Monoclinic HfZrW2Se2Te6 from first principles

This crystal was derived from ZrTiSeTe3 (Pm; itself made from ZrTiTe4 by substitution) by making a 1 + 1 superlattice of Zr and Hf (100) planes (on the ordered crystal's own axes), then replacing Ti by W.

The geometry is from rev-vdW-DF2 (VASP, 500 eV cutoff) under symmetry constraints.

Computing times, on virtual CPUs of a shared Intel Xeon server
Method | k-points | One run
rev-vdW-DF2 (VASP) | 8×5×2 | 2.1 min on 8 CPUs
r2SCAN+rVV10 (VASP) | 8×5×2 | 4.7 min on 4 CPUs
sX-LDA (VASP) | 4×3×1 | 9 min on 8 CPUs
HSE06 (VASP) | 4×3×1 | 4.4 min on 12 CPUs
One run is the wall time to compute the 12-atom cell from scratch, at fixed geometry with those k-points, plus any analysis of its bands, orbitals and charges, which differs between methods.

The density of states is a broadened average over interpolated bands, and can be 20% or more from the value at the Fermi level itself.

Property | rev-vdW-DF2
Formation energy (eV/atom) | −0.427
Volume per atom (Å³) | 25.62
Density of states within 0.4 eV of E_F (states/eV per atom) | 0.63

It has no band gap in rev-vdW-DF2, and the states at the Fermi level are mainly W d and Te p.

The crystal is monoclinic (Pm). Its primitive cell in POSCAR format:
HfZrW2Se2Te6
1.0
0 -3.5358 0
-6.6983 0 -0.0687
-0.1656 0 -12.9849
W Se Hf Zr Te
2 2 1 1 6
Direct
0 0.0562 0.5038
0 0.0601 0.0043
0.5 0.1416 0.6376
0.5 0.1424 0.1385
0.5 0.441 0.5025
0.5 0.4453 0.0028
0.5 0.8397 0.8853
0.5 0.8338 0.3855
0 0.3286 0.8432
0 0.3271 0.3441
0 0.689 0.6249
0 0.6953 0.1275